Relaxed structures: NiAu4Cu2

The amount of Cd in NiAu4Cu2 was varied, by putting it in place of one Au atom in cells of 28 and 7 atoms. In each cell the atoms and the lattice relaxed.

NiAu4Cu2 (I4/mmm), relaxed in HSE06:
{"group": "I4/mmm", "cell": {"a": 5.617, "c": 7.109}, "sites": [["Au", "8f", 0.25, 0.25, 0.25], ["Cu", "4c", 0, 0.5, 0], ["Ni", "2a", 0, 0, 0]]}

Cd substituting for Au in NiAu4Cu2 (I4/mmm), 6.25% Cd, relaxed in r2SCAN:
{"group": "C2/m", "cell": {"a": 15.969, "b": 8.026, "c": 7.968, "beta": 119.75}, "sites": [["Au", "2b", 0, 0.5, 0], ["Au", "2c", 0, 0, 0.5], ["Au", "2d", 0, 0.5, 0.5], ["Au", "4e", 0.25, 0.25, 0], ["Au", "4f", 0.25, 0.25, 0.5], ["Au", "4i", 0.2469, 0, 0.7495], ["Au", "4i", 0.247, 0, 0.2458], ["Au", "8j", 0.0008, 0.251, 0.25], ["Cd", "2a", 0, 0, 0], ["Cu", "8j", 0.1249, 0.2523, 0.6256], ["Cu", "8j", 0.1263, 0.2562, 0.1268], ["Ni", "4i", 0.1249, 0, 0.376], ["Ni", "4i", 0.1253, 0.5, 0.8743]]}

Cd substituting for Au in NiAu4Cu2 (I4/mmm), 6.25% Cd, relaxed in PBEsol:
{"group": "C2/m", "cell": {"a": 15.941, "b": 7.936, "c": 7.881, "beta": 119.46}, "sites": [["Au", "2b", 0, 0.5, 0], ["Au", "2c", 0, 0, 0.5], ["Au", "2d", 0, 0.5, 0.5], ["Au", "4e", 0.25, 0.25, 0], ["Au", "4f", 0.25, 0.25, 0.5], ["Au", "4i", 0.2473, 0, 0.7495], ["Au", "4i", 0.2476, 0, 0.2469], ["Au", "8j", 0.0008, 0.2512, 0.2504], ["Cd", "2a", 0, 0, 0], ["Cu", "8j", 0.1249, 0.2519, 0.6256], ["Cu", "8j", 0.1261, 0.2555, 0.1266], ["Ni", "4i", 0.1249, 0, 0.3761], ["Ni", "4i", 0.1254, 0.5, 0.8746]]}

Cd substituting for Au in NiAu4Cu2 (I4/mmm), 6.25% Cd, relaxed in HSE06:
{"group": "C2/m", "cell": {"a": 16.207, "b": 8.011, "c": 7.95, "beta": 119.23}, "sites": [["Au", "2b", 0, 0.5, 0], ["Au", "2c", 0, 0, 0.5], ["Au", "2d", 0, 0.5, 0.5], ["Au", "4e", 0.25, 0.25, 0], ["Au", "4f", 0.25, 0.25, 0.5], ["Au", "4i", 0.247, 0, 0.7493], ["Au", "4i", 0.2474, 0, 0.2464], ["Au", "8j", 0.0008, 0.2514, 0.2504], ["Cd", "2a", 0, 0, 0], ["Cu", "8j", 0.125, 0.252, 0.6256], ["Cu", "8j", 0.1264, 0.2564, 0.1269], ["Ni", "4i", 0.1246, 0, 0.3749], ["Ni", "4i", 0.1254, 0.5, 0.8746]]}

Cd substituting for Au in NiAu4Cu2 (I4/mmm), 25% Cd, relaxed in r2SCAN:
7
Lattice="-2.9465 2.974 3.2933 2.974 -2.9465 3.2933 2.8666 2.8666 -3.2721" pbc="T T T"
Au 1.433 1.433 -1.636
Ni 0 0 0
Cu 2.92 -0.04 0.011
Cu -0.04 2.92 0.011
Au 1.487 -1.473 1.647
Au -1.473 1.487 1.647
Cd 1.447 1.447 1.657

Cd substituting for Au in NiAu4Cu2 (I4/mmm), 25% Cd, relaxed in PBEsol:
7
Lattice="-2.8997 2.925 3.3286 2.925 -2.8997 3.3286 2.8234 2.8234 -3.3088" pbc="T T T"
Au 1.412 1.412 -1.654
Ni 0 0 0
Cu 2.874 -0.038 0.01
Cu -0.038 2.874 0.01
Au 1.462 -1.45 1.664
Cd 1.424 1.424 1.674
Au -1.45 1.462 1.664

Cd substituting for Au in NiAu4Cu2 (I4/mmm), 25% Cd, relaxed in HSE06:
7
Lattice="-2.9858 3.0076 3.2691 3.0076 -2.9858 3.2691 2.9047 2.9047 -3.2534" pbc="T T T"
Au 1.452 1.452 -1.627
Ni 0 0 0
Cu 2.956 -0.041 0.008
Cu -0.041 2.956 0.008
Au 1.504 -1.493 1.635
Au -1.493 1.504 1.635
Cd 1.463 1.463 1.642
